Relaxed structures from a DFT study of interstitial F in SiC (F-43m)

They can include metastable forms and reference structures, such as a clean host or a free molecule. Learned potentials proposed many of the starting structures, and made any amorphous part.

A periodic cell (C72FSi72, charge +1), relaxed in r2SCAN:
145
Lattice="-8.7134 -6.535 6.535 -8.7134 -6.535 -6.535 8.7134 -6.535 6.535" pbc="T T T"
Si -8.711 -6.537 -6.526
Si -8.713 -8.715 -4.352
Si -6.554 -6.516 -4.35
C -5.451 -9.797 -3.26
C -7.632 -7.618 -3.261
C -5.452 -5.44 -3.262
Si -13.065 -10.886 -2.173
Si -10.891 -8.718 -2.18
Si -6.545 -8.71 -2.173
Si -4.364 -6.531 -2.172
C -11.976 -9.8 -1.085
C -7.631 -9.798 -1.084
C -3.266 -9.805 -1.093
C -9.805 -7.613 -1.077
C -5.458 -7.62 -1.084
C -3.273 -5.446 -1.087
C -14.121 -11.966 -1.043
Si -13.058 -13.058 0.027
Si -10.891 -10.894 0.004
Si -6.537 -10.9 -0.008
Si -2.18 -10.894 -0.001
Si -8.721 -8.723 0.015
Si -4.356 -8.714 -0.007
Si -0.003 -8.715 0
Si -6.533 -6.527 0.014
Si -2.181 -6.535 -0.002
Si -4.357 -4.355 0
Si 0.004 -4.379 0.023
Si -2.179 -2.182 0.007
C -14.186 -14.127 1.099
C -11.97 -11.977 1.107
C -7.63 -11.984 1.081
C -3.262 -11.993 1.085
C 1.079 -11.967 1.092
C -9.799 -9.809 1.095
C -5.424 -9.831 1.076
C -1.096 -9.8 1.087
C -7.57 -7.683 1.112
C -3.274 -7.623 1.082
C 1.088 -7.627 1.09
C -1.093 -5.453 1.095
C -5.444 -5.449 1.092
C -3.272 -3.267 1.09
C 1.091 -3.276 1.102
C -1.087 -1.094 1.092
Si -13.12 -15.197 2.188
Si -10.89 -13.069 2.189
Si -6.547 -13.077 2.167
Si -2.178 -13.077 2.177
Si -13.069 -10.888 2.186
Si -8.711 -10.903 2.182
Si -4.351 -10.911 2.169
Si -0.008 -10.883 2.178
Si -6.471 -8.781 2.193
Si -10.871 -8.726 2.187
Si -2.185 -8.706 2.167
Si 2.179 -8.71 2.179
Si -4.351 -6.537 2.18
Si -0.001 -6.53 2.174
Si -2.18 -4.355 2.177
Si 2.177 -4.358 2.189
Si -8.376 -6.872 2.52
C -5.462 -11.989 3.248
C -3.279 -9.798 3.248
C -1.099 -7.604 3.247
C -11.987 -14.155 3.275
C -7.63 -14.167 3.263
C -3.27 -14.164 3.268
C -9.799 -11.983 3.276
C -1.096 -11.979 3.266
C -11.976 -9.799 3.272
C -7.614 -9.825 3.279
C 1.085 -9.796 3.267
C -5.428 -7.637 3.279
C 3.272 -7.621 3.266
C -3.273 -5.438 3.265
C 1.089 -5.449 3.272
C -1.09 -3.268 3.269
C -9.764 -7.721 3.357
Si -4.388 -13.075 4.325
Si -2.198 -10.876 4.32
Si -0.007 -8.675 4.319
Si -2.184 -6.523 4.347
Si -10.892 -15.25 4.356
Si -6.54 -15.252 4.355
Si -8.712 -13.076 4.359
Si -0.009 -13.065 4.355
Si -10.893 -10.899 4.364
Si -6.534 -10.91 4.36
Si 2.177 -10.886 4.356
Si -8.696 -8.795 4.44
Si -4.35 -8.719 4.36
Si 4.358 -8.712 4.357
Si -6.448 -6.554 4.448
Si 2.18 -6.537 4.356
Si -0.002 -4.358 4.358
Si 4.357 -4.356 4.356
C -7.629 -16.34 5.441
C -9.804 -14.163 5.444
C -5.445 -14.163 5.446
C -3.33 -11.953 5.387
C -5.464 -9.795 5.438
C 3.265 -9.803 5.447
C -1.126 -9.732 5.375
C -3.28 -7.601 5.437
C 1.086 -7.626 5.443
C 5.452 -7.623 5.438
C -1.094 -5.445 5.444
C 3.271 -5.449 5.441
C -7.622 -11.992 5.453
C 1.07 -11.977 5.457
C -9.805 -9.842 5.487
C -7.611 -7.639 5.473
Si -2.284 -13.074 6.429
Si -0.014 -10.777 6.414
Si -6.535 -17.418 6.544
Si -4.354 -15.251 6.538
Si -6.535 -13.078 6.538
Si -4.397 -10.872 6.52
Si -2.203 -8.67 6.516
Si 2.176 -8.718 6.534
Si -0.005 -6.535 6.529
Si 4.357 -6.541 6.531
Si -6.535 -8.717 6.558
C -1.431 -11.646 7.281
C -5.442 -16.331 7.63
C -3.248 -14.147 7.631
C -5.448 -11.979 7.624
C 1.068 -9.827 7.626
C -3.368 -9.703 7.59
C -1.095 -7.622 7.622
C 3.263 -7.631 7.622
F -0.643 -12.293 8.386
Si -4.357 -13.065 8.71
Si 2.187 -10.915 8.722
Si -2.331 -10.743 8.68
Si -0.01 -8.716 8.707
Si 4.353 -8.718 8.713
C -3.251 -11.973 9.777
C -1.098 -9.822 9.776
C 3.261 -9.806 9.803
C 1.201 -12.025 9.91
Si -2.16 -13.071 10.895
Si 0.005 -10.913 10.897
C -1.085 -11.986 11.982

A periodic cell (C36FSi36, charge +1), relaxed in r2SCAN:
73
Lattice="0 -4.3567 8.7134 8.7134 0 4.3567 -4.3567 8.7134 0" pbc="T T T"
Si 0 0.011 0.015
C -0.992 3.253 1.004
C 1.109 1.092 1.086
Si -2.031 4.335 2.038
Si 2.181 0.008 2.19
Si 0.041 2.176 2.166
Si 2.18 4.381 2.185
Si -0.005 6.546 2.186
C -1.03 1.044 3.246
C 1.097 -1.094 3.281
C 3.257 1.106 3.287
C 1.091 3.285 3.271
C -1.101 5.431 3.265
C 3.271 5.463 3.272
C 1.065 7.619 3.29
Si 6.543 2.19 4.346
Si 0.024 -0.008 4.37
Si 4.342 -0.008 4.353
Si -2.08 2.087 4.363
Si 2.168 2.201 4.369
Si -0.001 4.367 4.357
Si 4.356 4.375 4.37
Si -2.192 6.543 4.371
Si 2.178 6.538 4.367
C 3.26 -1.077 5.448
C 5.462 1.059 5.41
C -1.116 3.291 5.437
C 1.082 1.112 5.457
C 3.267 3.295 5.473
C 5.456 5.434 5.47
C 1.084 5.458 5.454
C 3.275 7.615 5.45
C -3.31 5.567 5.57
Si 4.346 -2.16 6.538
Si 2.183 0.028 6.538
Si 6.545 -0.01 6.529
Si 4.339 2.11 6.454
Si -0.013 2.206 6.545
Si -0.012 -2.076 6.63
Si -2.205 4.383 6.557
Si 2.158 4.384 6.567
Si 4.357 6.542 6.563
C 5.766 2.953 7.306
C 5.404 -1.034 7.625
C -1.09 1.117 7.638
C 3.263 1.131 7.631
C -3.274 3.283 7.64
C 1.07 3.296 7.638
C -1.093 5.464 7.627
C 1.122 -1.026 7.651
C 3.162 5.552 7.675
F 5.182 4.136 8.034
Si 2.189 -2.155 8.722
Si 6.449 -2.079 8.745
Si 0.047 0.043 8.699
Si 4.336 0.041 8.721
Si -2.181 2.199 8.729
Si 2.163 2.219 8.714
Si -0.016 4.382 8.729
Si 4.025 4.708 9.055
C 5.418 -3.235 9.83
C 3.265 -1.062 9.812
C 7.606 -1.046 9.834
C 1.096 1.123 9.813
C 5.439 1.123 9.803
C -1.092 3.281 9.818
C 3.218 3.302 9.853
Si 4.336 -2.148 10.917
Si 6.521 0.037 10.919
Si 4.36 2.209 10.908
Si 2.114 4.382 10.954
C 7.617 -3.253 11.993
C 5.44 -1.068 11.998

A periodic cell (C36FSi36, charge +1), relaxed in HSE06:
73
Lattice="0 -4.3567 8.7134 8.7134 0 4.3567 -4.3567 8.7134 0" pbc="T T T"
C 0.986 1.131 0.982
C -1.118 3.283 1.057
Si 2.02 0.039 2.035
Si -0.037 2.205 2.142
Si -2.189 4.366 2.163
Si -0.004 6.535 2.187
C 2.93 1.426 2.938
C 1.043 3.322 3.22
C 3.307 5.399 3.238
C 1.102 -1.059 3.259
C -1.067 1.107 3.276
C -1.103 5.458 3.258
C 1.21 7.493 3.302
F 3.941 0.412 3.406
Si -2.177 2.19 4.349
Si 6.533 2.167 4.322
Si 4.375 4.342 4.337
Si -0.022 4.381 4.347
Si -2.171 6.543 4.344
Si 0.005 0.012 4.354
Si 2.084 2.28 4.366
Si 2.27 6.439 4.366
Si 4.687 -0.327 4.667
C 1.096 1.1 5.431
C -1.09 3.276 5.434
C 3.275 3.264 5.423
C 5.441 5.447 5.433
C -3.271 5.458 5.428
C 3.286 7.608 5.447
C 3.289 -1.14 5.5
C 5.506 1.07 5.491
C 1.104 5.421 5.451
Si -0.012 -2.17 6.508
Si 2.186 0.02 6.525
Si -0.009 2.188 6.531
Si 4.36 2.183 6.521
Si 2.186 4.345 6.544
Si -2.19 4.358 6.517
Si 4.369 6.53 6.538
Si 6.602 -0.014 6.583
Si 0.015 6.473 6.587
C 1.069 -1.066 7.58
C 5.457 -1.097 7.624
C -1.105 1.102 7.611
C 3.263 1.122 7.588
C -3.277 3.27 7.604
C 1.076 3.274 7.62
C 5.447 3.269 7.608
C -1.109 5.426 7.632
C 3.269 5.445 7.623
Si 2.144 -2.152 8.657
Si 6.537 -2.186 8.719
Si -0.016 0.014 8.688
Si 4.358 0.049 8.653
Si -2.189 2.188 8.706
Si 2.168 2.192 8.696
Si -0.019 4.355 8.717
Si 4.358 4.356 8.703
C 3.227 -0.997 9.685
C 5.409 -3.265 9.81
C 7.618 -1.08 9.787
C 1.065 1.113 9.776
C 5.445 1.094 9.778
C -1.111 3.296 9.82
C 3.261 3.266 9.786
Si 4.32 -2.029 10.739
Si 2.162 0.035 10.848
Si 6.531 0.007 10.875
Si 4.36 2.175 10.871
Si 2.172 4.339 10.886
C 7.597 -3.269 11.937
C 5.428 -1.111 11.952
Si 4.31 4.352 13.01

A periodic cell (C36FSi36, net moment 1 μB), relaxed in HSE06:
73
Lattice="0 -4.3567 8.7134 8.7134 0 4.3567 -4.3567 8.7134 0" pbc="T T T"
C 0.996 1.13 0.988
C -1.116 3.283 1.054
Si 2.028 0.032 2.039
Si -0.036 2.207 2.14
Si -2.189 4.363 2.161
Si -0.003 6.541 2.183
C 2.942 1.413 2.949
C 1.041 3.321 3.22
C 3.304 5.402 3.24
C 1.095 -1.06 3.256
C -1.067 1.105 3.273
C -1.105 5.46 3.258
C 1.21 7.493 3.274
F 3.945 0.419 3.445
Si -2.176 2.193 4.345
Si 6.526 2.17 4.328
Si 4.373 4.339 4.336
Si -0.022 4.379 4.349
Si -2.176 6.552 4.348
Si 0.007 0.015 4.355
Si 2.086 2.282 4.365
Si 2.255 6.453 4.37
Si 4.729 -0.371 4.707
C 1.095 1.106 5.432
C -1.094 3.277 5.434
C 3.271 3.267 5.424
C 1.1 5.417 5.449
C 5.44 5.443 5.431
C -3.271 5.456 5.427
C 3.294 7.609 5.442
C 3.266 -1.143 5.5
C 5.508 1.091 5.494
Si -0.011 -2.169 6.506
Si 2.185 0.016 6.517
Si -0.008 2.193 6.527
Si 4.362 2.186 6.513
Si 2.181 4.343 6.538
Si -2.189 4.359 6.518
Si 4.369 6.533 6.532
Si 6.587 -0.02 6.567
Si 0.018 6.49 6.573
C 1.067 -1.067 7.581
C 5.454 -1.095 7.633
C -1.104 1.101 7.608
C 3.265 1.119 7.588
C -3.279 3.269 7.603
C 1.077 3.273 7.624
C 5.445 3.273 7.609
C -1.106 5.429 7.632
C 3.267 5.446 7.621
Si 2.145 -2.151 8.658
Si 6.534 -2.18 8.72
Si -0.013 0.01 8.691
Si 4.359 0.043 8.66
Si -2.19 2.187 8.705
Si 2.17 2.191 8.698
Si -0.019 4.353 8.717
Si 4.359 4.355 8.705
C 3.224 -1.004 9.694
C 5.41 -3.265 9.804
C 7.623 -1.079 9.785
C 1.064 1.112 9.774
C 5.446 1.098 9.776
C -1.113 3.29 9.815
C 3.262 3.268 9.785
Si 4.325 -2.035 10.742
Si 2.159 0.033 10.85
Si 6.529 0.006 10.868
Si 4.358 2.176 10.869
Si 2.164 4.339 10.881
C 7.597 -3.269 11.939
C 5.431 -1.106 11.946
Si 4.314 4.353 13.015

A periodic cell (C36FSi36, charge -1), relaxed in HSE06:
73
Lattice="0 -4.3567 8.7134 8.7134 0 4.3567 -4.3567 8.7134 0" pbc="T T T"
Si -4.353 8.706 0.002
C 1.097 1.085 1.079
C -1.09 3.266 1.087
Si 2.179 0.002 2.179
Si 0 2.174 2.157
Si -2.18 4.358 2.174
Si 2.182 4.355 2.185
Si 0.003 6.541 2.172
C -1.091 1.083 3.166
C 1.095 -1.098 3.258
C 3.272 1.088 3.256
C 1.089 3.264 3.266
C 3.262 5.444 3.277
C -1.085 5.454 3.252
C 1.09 7.623 3.267
Si 0 -0.006 4.353
Si 4.351 -0.002 4.351
Si 2.202 2.179 4.352
Si 6.531 2.178 4.357
Si 0.004 4.378 4.351
Si 4.362 4.359 4.358
Si -2.178 6.532 4.351
Si 2.181 6.532 4.358
C 3.277 -1.104 5.442
F -1.092 1.084 5.448
C 1.189 1.086 5.439
C 5.432 1.085 5.436
C 3.274 3.275 5.441
C -1.085 3.366 5.441
C -3.268 5.445 5.443
C 5.439 5.448 5.449
C 1.101 5.452 5.445
C 3.269 7.612 5.438
Si -0.003 -2.2 6.537
Si 2.198 -0.004 6.53
Si 6.531 -0.005 6.511
Si 0.004 2.179 6.533
Si 4.355 2.18 6.533
Si -2.174 4.377 6.533
Si 2.181 4.353 6.532
Si 0.007 6.531 6.536
Si 4.355 6.531 6.537
C 1.088 -1.09 7.622
C 5.445 -1.091 7.625
C 3.267 1.088 7.622
C -3.264 3.266 7.622
C 1.095 3.275 7.628
C 5.439 3.274 7.615
C 3.264 5.436 7.614
C -1.086 5.454 7.63
C -1.087 1.095 7.724
Si 2.178 -2.179 8.711
Si 6.531 -2.203 8.711
Si 0.003 0.003 8.732
Si 4.336 -0.001 8.716
Si -2.179 2.182 8.736
Si 2.18 2.182 8.711
Si 6.533 2.18 8.709
Si -0.001 4.355 8.712
Si 4.356 4.358 8.71
C 5.433 -3.276 9.801
C 7.619 -1.193 9.803
C 3.258 -1.098 9.804
C 1.103 1.09 9.811
C 5.344 1.09 9.805
C -1.089 3.279 9.808
C 3.259 3.28 9.803
Si 4.358 -2.179 10.888
Si 6.535 0 10.893
Si 4.334 2.183 10.893
Si 2.173 4.362 10.892
C 7.622 -3.28 11.993
C 5.438 -1.096 11.985

A periodic cell (C36FSi36, charge +1), relaxed in DD-RSH-CAM:
73
Lattice="0 -4.3567 8.7134 8.7134 0 4.3567 -4.3567 8.7134 0" pbc="T T T"
C 0.991 1.131 0.987
C -1.12 3.282 1.054
Si 2.024 0.035 2.037
Si -0.038 2.207 2.141
Si -2.189 4.365 2.161
Si -0.005 6.534 2.19
C 2.937 1.419 2.94
C 1.045 3.319 3.22
C 3.308 5.401 3.239
C 1.098 -1.06 3.258
C -1.064 1.105 3.274
C -1.106 5.457 3.258
C 1.209 7.496 3.299
F 3.93 0.422 3.434
Si -2.175 2.19 4.345
Si 6.532 2.164 4.322
Si 4.373 4.34 4.336
Si -0.022 4.381 4.345
Si -2.171 6.545 4.342
Si 0.007 0.013 4.356
Si 2.087 2.28 4.365
Si 2.266 6.439 4.365
Si 4.678 -0.319 4.652
C 1.097 1.102 5.433
C -1.092 3.277 5.432
C 3.274 3.264 5.426
C 5.44 5.446 5.432
C -3.268 5.457 5.427
C 3.287 7.608 5.442
C 3.29 -1.14 5.498
C 5.505 1.068 5.491
C 1.101 5.422 5.451
Si -0.009 -2.171 6.508
Si 2.188 0.02 6.525
Si -0.009 2.191 6.53
Si 4.359 2.18 6.52
Si 2.183 4.347 6.543
Si -2.19 4.357 6.519
Si 4.367 6.529 6.536
Si 6.602 -0.015 6.58
Si 0.014 6.475 6.588
C 1.069 -1.064 7.58
C 5.457 -1.096 7.623
C -1.104 1.101 7.608
C 3.264 1.12 7.59
C -3.278 3.267 7.604
C 1.079 3.272 7.622
C 5.445 3.27 7.606
C -1.11 5.427 7.634
C 3.267 5.445 7.623
Si 2.144 -2.15 8.656
Si 6.536 -2.184 8.719
Si -0.016 0.015 8.69
Si 4.357 0.046 8.656
Si -2.188 2.186 8.704
Si 2.171 2.191 8.698
Si -0.02 4.352 8.716
Si 4.358 4.357 8.703
C 3.226 -1 9.691
C 5.408 -3.267 9.807
C 7.622 -1.081 9.787
C 1.065 1.114 9.778
C 5.447 1.095 9.775
C -1.109 3.292 9.82
C 3.26 3.269 9.788
Si 4.324 -2.031 10.742
Si 2.161 0.036 10.851
Si 6.531 0.007 10.872
Si 4.36 2.174 10.868
Si 2.17 4.344 10.887
C 7.601 -3.269 11.938
C 5.431 -1.108 11.953
Si 4.314 4.354 13.011

A periodic cell (C36FSi36, net moment 1 μB), relaxed in DD-RSH-CAM:
73
Lattice="0 -4.3567 8.7134 8.7134 0 4.3567 -4.3567 8.7134 0" pbc="T T T"
C 0.997 1.129 0.989
C -1.116 3.282 1.055
Si 2.029 0.031 2.039
Si -0.036 2.207 2.14
Si -2.19 4.362 2.161
Si -0.003 6.541 2.184
C 2.943 1.411 2.95
C 1.042 3.321 3.219
C 3.304 5.402 3.239
C 1.095 -1.06 3.257
C -1.067 1.105 3.273
C -1.104 5.459 3.258
C 1.209 7.494 3.276
F 3.941 0.424 3.452
Si -2.176 2.192 4.346
Si 6.526 2.17 4.328
Si 4.373 4.339 4.336
Si -0.021 4.378 4.349
Si -2.175 6.551 4.347
Si 0.007 0.014 4.356
Si 2.086 2.281 4.365
Si 2.256 6.453 4.368
Si 4.717 -0.359 4.694
C 1.095 1.104 5.432
C -1.093 3.276 5.434
C 3.271 3.266 5.423
C 1.1 5.419 5.448
C 5.44 5.444 5.431
C -3.27 5.456 5.427
C 3.292 7.609 5.442
C 3.268 -1.142 5.498
C 5.507 1.088 5.493
Si -0.011 -2.169 6.505
Si 2.185 0.016 6.517
Si -0.007 2.192 6.527
Si 4.362 2.186 6.513
Si 2.181 4.343 6.537
Si -2.188 4.358 6.517
Si 4.368 6.533 6.532
Si 6.588 -0.018 6.568
Si 0.017 6.489 6.573
C 1.068 -1.067 7.581
C 5.454 -1.095 7.631
C -1.104 1.1 7.609
C 3.266 1.119 7.589
C -3.278 3.269 7.603
C 1.077 3.272 7.623
C 5.445 3.271 7.609
C -1.106 5.428 7.633
C 3.267 5.446 7.621
Si 2.146 -2.151 8.659
Si 6.534 -2.18 8.72
Si -0.013 0.01 8.691
Si 4.359 0.042 8.661
Si -2.189 2.188 8.706
Si 2.17 2.192 8.698
Si -0.018 4.353 8.718
Si 4.359 4.354 8.706
C 3.224 -1.005 9.694
C 5.41 -3.265 9.805
C 7.622 -1.079 9.785
C 1.064 1.112 9.775
C 5.446 1.097 9.776
C -1.111 3.29 9.816
C 3.263 3.268 9.786
Si 4.325 -2.035 10.743
Si 2.159 0.033 10.849
Si 6.529 0.006 10.868
Si 4.359 2.177 10.869
Si 2.164 4.339 10.881
C 7.598 -3.269 11.939
C 5.431 -1.107 11.947
Si 4.315 4.353 13.016

A periodic cell (C36FSi36, charge -1), relaxed in DD-RSH-CAM:
73
Lattice="0 -4.3567 8.7134 8.7134 0 4.3567 -4.3567 8.7134 0" pbc="T T T"
Si -4.353 8.705 0.001
C 1.097 1.085 1.078
C -1.09 3.267 1.087
Si 2.178 0.003 2.18
Si 0 2.174 2.157
Si -2.18 4.357 2.175
Si 2.182 4.355 2.185
Si 0.002 6.541 2.172
C -1.091 1.082 3.166
C 1.092 -1.095 3.261
C 3.272 1.089 3.255
C 1.088 3.263 3.267
C 3.262 5.443 3.277
C -1.086 5.454 3.253
C 1.09 7.623 3.267
Si -0.004 -0.002 4.357
Si 4.352 -0.001 4.351
Si -2.177 2.176 4.357
Si 2.203 2.179 4.352
Si 6.532 2.179 4.356
Si 0.004 4.379 4.351
Si 4.363 4.359 4.357
Si -2.178 6.534 4.351
Si 2.181 6.532 4.358
C 3.277 -1.103 5.442
F -1.092 1.084 5.448
C 1.189 1.086 5.438
C 5.433 1.085 5.435
C 3.275 3.275 5.441
C -1.085 3.366 5.442
C -3.268 5.445 5.443
C 1.101 5.451 5.445
C 3.269 7.611 5.438
C 5.44 5.448 5.45
Si -0.003 -2.2 6.536
Si 2.198 -0.003 6.53
Si 6.531 -0.005 6.511
Si 0 2.175 6.529
Si 4.356 2.18 6.534
Si -2.174 4.377 6.533
Si 2.181 4.352 6.532
Si 0.008 6.532 6.536
Si 4.355 6.532 6.538
C 1.088 -1.09 7.622
C 5.446 -1.09 7.625
C 3.267 1.088 7.622
C -3.264 3.266 7.621
C 1.092 3.272 7.625
C 5.442 3.271 7.618
C 3.264 5.435 7.614
C -1.086 5.454 7.63
C -1.087 1.095 7.724
Si 2.178 -2.178 8.711
Si 6.532 -2.204 8.711
Si 0.002 0.003 8.732
Si 4.336 -0.001 8.716
Si -2.179 2.182 8.736
Si 2.179 2.182 8.711
Si -0.002 4.354 8.712
Si 4.357 4.357 8.709
C 5.432 -3.277 9.801
C 7.619 -1.193 9.802
C 3.258 -1.098 9.804
C 1.103 1.09 9.811
C 5.344 1.09 9.805
C -1.09 3.28 9.808
C 3.258 3.279 9.803
Si 4.359 -2.178 10.888
Si 6.539 0.004 10.889
Si 4.334 2.182 10.893
Si 2.173 4.361 10.891
C 7.622 -3.28 11.993
C 5.441 -1.093 11.982
